Relaxed structures: HfZr3Co4Ni4In4

In HfZr3Co4Ni4In4, every Ni atom was replaced by Fe, Pd or Pt. Each began in the structure of HfZr3Co4Ni4In4, and the atoms and the lattice relaxed within its symmetry.

HfZr3Co4Fe4In4 (P-43m), relaxed in PBEsol:
{"group": "P-43m", "cell": {"a": 6.164}, "sites": [["Co", "4e", 0.2509, 0.2509, 0.2509], ["Fe", "4e", 0.2508, 0.2508, 0.7492], ["Hf", "1b", 0.5, 0.5, 0.5], ["In", "1a", 0, 0, 0], ["In", "3c", 0, 0.5, 0.5], ["Zr", "3d", 0, 0, 0.5]]}

HfZr3Co4Pd4In4 (P-43m), spin-polarized, relaxed in PBEsol:
{"group": "P-43m", "cell": {"a": 6.374}, "sites": [["Co", "4e", 0.2511, 0.2511, 0.2511], ["Hf", "1b", 0.5, 0.5, 0.5], ["In", "1a", 0, 0, 0], ["In", "3c", 0, 0.5, 0.5], ["Pd", "4e", 0.2515, 0.2515, 0.7485], ["Zr", "3d", 0, 0, 0.5]]}

HfZr3Co4Pt4In4 (P-43m), spin-polarized, relaxed in PBEsol:
{"group": "P-43m", "cell": {"a": 6.406}, "sites": [["Co", "4e", 0.2513, 0.2513, 0.2513], ["Hf", "1b", 0.5, 0.5, 0.5], ["In", "1a", 0, 0, 0], ["In", "3c", 0, 0.5, 0.5], ["Pt", "4e", 0.2515, 0.2515, 0.7485], ["Zr", "3d", 0, 0, 0.5]]}

HfZr3Co4Pd4In4 (P-43m), held on the lattice of HfZr3Co4Ni4In4, spin-polarized, relaxed in r2SCAN:
{"group": "P-43m", "cell": {"a": 6.29}, "sites": [["Co", "4e", 0.2514, 0.2514, 0.2514], ["Hf", "1b", 0.5, 0.5, 0.5], ["In", "1a", 0, 0, 0], ["In", "3c", 0, 0.5, 0.5], ["Pd", "4e", 0.2513, 0.2513, 0.7487], ["Zr", "3d", 0, 0, 0.5]]}

HfZr3Co4Pd4In4 (P-43m), held on the lattice of HfZr3Co4Ni4In4, spin-polarized, relaxed in PBEsol:
{"group": "P-43m", "cell": {"a": 6.206}, "sites": [["Co", "4e", 0.2509, 0.2509, 0.2509], ["Hf", "1b", 0.5, 0.5, 0.5], ["In", "1a", 0, 0, 0], ["In", "3c", 0, 0.5, 0.5], ["Pd", "4e", 0.2512, 0.2512, 0.7488], ["Zr", "3d", 0, 0, 0.5]]}
